Relaxed structures: HfZrSnSe6

In a sheet of HfZrSnSe6, one Zr atom in 4 was replaced by Ta, Pt or Bi. All runs used one cell of 36 atoms, in which the atoms and the in-plane lattice relaxed.

A sheet of HfZrSnSe6, relaxed in r2SCAN:
36
Lattice="13.2286 0 0 -6.6143 11.4563 0 0 0 16.2032" pbc="T T F"
Se -1.084 1.891 6.536
Se 5.531 1.891 6.536
Se 2.211 3.844 6.536
Se 8.826 3.844 6.536
Se -1.128 5.721 6.536
Se 5.487 5.721 6.536
Se -4.391 7.619 6.536
Se 2.223 7.619 6.536
Se -1.096 9.572 6.536
Se 5.519 9.572 6.536
Se -4.435 11.449 6.536
Se 2.179 11.449 6.536
Hf 0 0 8.102
Hf 6.614 0 8.102
Sn 3.307 1.909 8.102
Sn 9.921 1.909 8.102
Zr 0 3.819 8.102
Zr 6.614 3.819 8.102
Hf -3.307 5.728 8.102
Hf 3.307 5.728 8.102
Sn 0 7.638 8.102
Sn 6.614 7.638 8.102
Zr -3.307 9.547 8.102
Zr 3.307 9.547 8.102
Se 1.084 1.891 9.668
Se 7.698 1.891 9.668
Se -2.211 3.844 9.668
Se 4.403 3.844 9.668
Se 1.128 5.721 9.668
Se 7.742 5.721 9.668
Se -2.223 7.619 9.668
Se 4.391 7.619 9.668
Se -5.519 9.572 9.668
Se 1.096 9.572 9.668
Se -2.179 11.449 9.668
Se 4.435 11.449 9.668

Ta substituting for Zr in a sheet of HfZrSnSe6, 1 in 4, relaxed in r2SCAN:
36
Lattice="13.2083 0 0 -6.6042 11.4388 0 0 0 16.2032" pbc="T T F"
Se 5.54 1.89 6.524
Se 8.814 3.848 6.538
Se 5.453 5.698 6.531
Se -4.359 7.593 6.531
Se 2.227 7.601 6.538
Se -1.105 9.572 6.524
Se 5.51 9.587 6.531
Se -4.437 11.429 6.538
Se 2.169 11.416 6.524
Se -1.053 1.985 6.577
Se 2.109 3.815 6.577
Se -1.056 5.639 6.577
Hf 0 0.01 8.102
Hf 6.604 0 8.102
Sn 3.34 1.885 8.102
Sn 9.868 1.885 8.102
Ta 0 3.813 8.102
Zr 6.604 3.814 8.102
Hf -3.294 5.714 8.102
Hf 3.294 5.714 8.102
Sn 6.604 7.626 8.102
Sn 0 7.67 8.102
Zr -3.303 9.532 8.102
Zr 3.303 9.532 8.102
Se 1.053 1.985 9.626
Se -2.109 3.815 9.626
Se 1.056 5.639 9.626
Se 7.669 1.89 9.68
Se 4.394 3.848 9.665
Se 7.756 5.698 9.672
Se -2.227 7.601 9.665
Se 4.359 7.593 9.672
Se -5.51 9.587 9.672
Se 1.105 9.572 9.68
Se -2.169 11.416 9.68
Se 4.437 11.429 9.665

Ta substituting for Zr in a sheet of HfZrSnSe6, 1 in 4, relaxed in PBEsol:
36
Lattice="13.0197 0 0 -6.5098 11.2754 0 0 0 16.2032" pbc="T T F"
Se 5.485 1.863 6.5
Se 8.677 3.806 6.518
Se 5.362 5.597 6.514
Se -4.273 7.482 6.514
Se 2.212 7.495 6.518
Se -1.102 9.456 6.5
Se 5.422 9.471 6.514
Se -4.38 11.249 6.518
Se 2.126 11.231 6.5
Se -1.045 1.962 6.564
Se 2.078 3.751 6.564
Se -1.033 5.562 6.564
Hf 0 0.01 8.102
Hf 6.51 0 8.102
Sn 3.306 1.849 8.102
Sn 9.713 1.849 8.102
Ta 0 3.758 8.102
Zr 6.51 3.755 8.102
Hf -3.246 5.633 8.102
Hf 3.246 5.633 8.102
Sn 6.51 7.517 8.102
Sn 0 7.576 8.102
Zr -3.251 9.398 8.102
Zr 3.252 9.398 8.102
Se 1.045 1.962 9.639
Se -2.078 3.751 9.639
Se 1.033 5.562 9.639
Se 7.534 1.863 9.703
Se 4.342 3.806 9.685
Se 7.658 5.597 9.689
Se -2.212 7.495 9.685
Se 4.273 7.482 9.689
Se -5.422 9.471 9.689
Se 1.102 9.456 9.703
Se -2.126 11.231 9.703
Se 4.38 11.249 9.685

Pt substituting for Zr in a sheet of HfZrSnSe6, 1 in 4, relaxed in r2SCAN:
36
Lattice="13.1753 0 0 -6.5876 11.4101 0 0 0 16.2032" pbc="T T F"
Se 8.77 0.014 6.534
Se 5.484 1.883 6.534
Se 8.771 3.859 6.528
Se 5.469 5.692 6.514
Se -4.37 7.596 6.514
Se 2.25 7.59 6.528
Se -1.079 9.513 6.534
Se 5.488 9.533 6.514
Se -4.433 11.372 6.528
Se -1.021 2.011 6.625
Se 2.063 3.815 6.625
Se -1.041 5.584 6.625
Hf 6.588 0 8.102
Sn 3.274 1.913 8.102
Sn 9.901 1.913 8.102
Pt 0 3.803 8.102
Zr 6.588 3.802 8.102
Hf 3.316 5.718 8.102
Hf 9.86 5.718 8.102
Sn 0 7.584 8.102
Sn 6.588 7.607 8.102
Zr -3.292 9.509 8.102
Zr 3.292 9.509 8.102
Hf 6.588 11.385 8.102
Se 1.021 2.011 9.578
Se -2.063 3.815 9.578
Se 1.041 5.584 9.578
Se 4.405 0.014 9.669
Se 7.691 1.883 9.669
Se 4.404 3.859 9.675
Se 7.706 5.692 9.689
Se -2.25 7.59 9.675
Se 4.37 7.596 9.689
Se -5.488 9.533 9.689
Se 1.079 9.513 9.669
Se 4.433 11.372 9.675

Pt substituting for Zr in a sheet of HfZrSnSe6, 1 in 4, relaxed in PBEsol:
36
Lattice="13.0063 0 0 -6.5031 11.2638 0 0 0 16.2032" pbc="T T F"
Se 5.435 1.858 6.514
Se 8.647 3.825 6.512
Se 5.405 5.6 6.491
Se -4.301 7.513 6.491
Se 2.241 7.494 6.512
Se -1.075 9.409 6.514
Se 5.399 9.414 6.491
Se -4.385 11.208 6.512
Se 2.143 11.26 6.514
Se -0.994 1.977 6.624
Se 2.036 3.782 6.624
Se -1.042 5.504 6.624
Hf 6.503 0 8.102
Sn 3.237 1.886 8.102
Sn 9.77 1.886 8.102
Zr 6.503 3.74 8.102
Pt 0 3.755 8.102
Hf 3.304 5.662 8.102
Hf 9.702 5.662 8.102
Sn 0 7.492 8.102
Sn 6.503 7.509 8.102
Zr -3.239 9.394 8.102
Zr 3.239 9.394 8.102
Hf 6.503 11.203 8.102
Se 0.994 1.977 9.579
Se -2.036 3.782 9.579
Se 1.042 5.504 9.579
Se 7.572 1.858 9.689
Se 4.359 3.825 9.691
Se 7.601 5.6 9.713
Se -2.241 7.494 9.691
Se 4.301 7.513 9.713
Se -5.399 9.414 9.713
Se 1.075 9.409 9.689
Se 4.385 11.208 9.691
Se -2.143 11.26 9.689

Bi substituting for Zr in a sheet of HfZrSnSe6, 1 in 4, relaxed in r2SCAN:
36
Lattice="13.2984 0 0 -6.6492 11.5167 0 0 0 16.2032" pbc="T T F"
Se 12.129 1.774 6.506
Se 5.576 1.896 6.536
Se 2.373 3.859 6.506
Se 8.86 3.876 6.537
Se 5.535 5.754 6.536
Se -1.204 5.884 6.506
Se -4.426 7.675 6.536
Se 2.251 7.664 6.537
Se -1.105 9.639 6.536
Se 5.54 9.605 6.536
Se -4.462 11.493 6.537
Se 2.178 11.499 6.536
Hf 6.649 0 8.102
Sn 3.339 1.911 8.102
Sn 9.959 1.911 8.102
Bi 0 3.839 8.102
Zr 6.649 3.829 8.102
Hf 3.371 5.785 8.102
Hf 9.927 5.785 8.102
Sn 0 7.695 8.102
Sn 6.649 7.678 8.102
Zr -3.316 9.602 8.102
Zr 3.316 9.602 8.102
Hf 6.649 11.463 8.102
Se 1.169 1.774 9.697
Se 7.723 1.896 9.667
Se 4.438 3.876 9.666
Se 10.926 3.859 9.697
Se 7.763 5.754 9.667
Se 1.204 5.884 9.697
Se -2.251 7.664 9.666
Se 4.426 7.675 9.667
Se -5.54 9.605 9.667
Se 1.105 9.639 9.667
Se -2.178 11.499 9.667
Se 4.462 11.493 9.666

Bi substituting for Zr in a sheet of HfZrSnSe6, 1 in 4, relaxed in PBEsol:
36
Lattice="13.1059 0 0 -6.5529 11.35 0 0 0 16.2032" pbc="T T F"
Se 11.949 1.719 6.482
Se 5.526 1.875 6.515
Se 2.366 3.814 6.482
Se 8.718 3.837 6.514
Se 5.448 5.661 6.517
Se -1.209 5.817 6.482
Se -4.35 7.562 6.517
Se 2.241 7.556 6.514
Se -1.11 9.524 6.515
Se 5.455 9.477 6.517
Se -4.406 11.307 6.514
Se 2.137 11.302 6.515
Hf 6.553 0 8.102
Sn 3.298 1.879 8.102
Sn 9.807 1.879 8.102
Bi 0 3.783 8.102
Zr 6.553 3.788 8.102
Hf 3.311 5.695 8.102
Hf 9.795 5.695 8.102
Sn 0 7.592 8.102
Sn 6.553 7.567 8.102
Zr -3.281 9.456 8.102
Zr 3.281 9.456 8.102
Hf 6.553 11.31 8.102
Se 1.157 1.719 9.721
Se 7.58 1.875 9.688
Se 4.388 3.837 9.69
Se 10.74 3.814 9.721
Se 7.658 5.661 9.687
Se 1.209 5.817 9.721
Se -2.241 7.556 9.69
Se 4.35 7.562 9.687
Se -5.455 9.477 9.687
Se 1.11 9.524 9.688
Se -2.137 11.302 9.688
Se 4.406 11.307 9.69
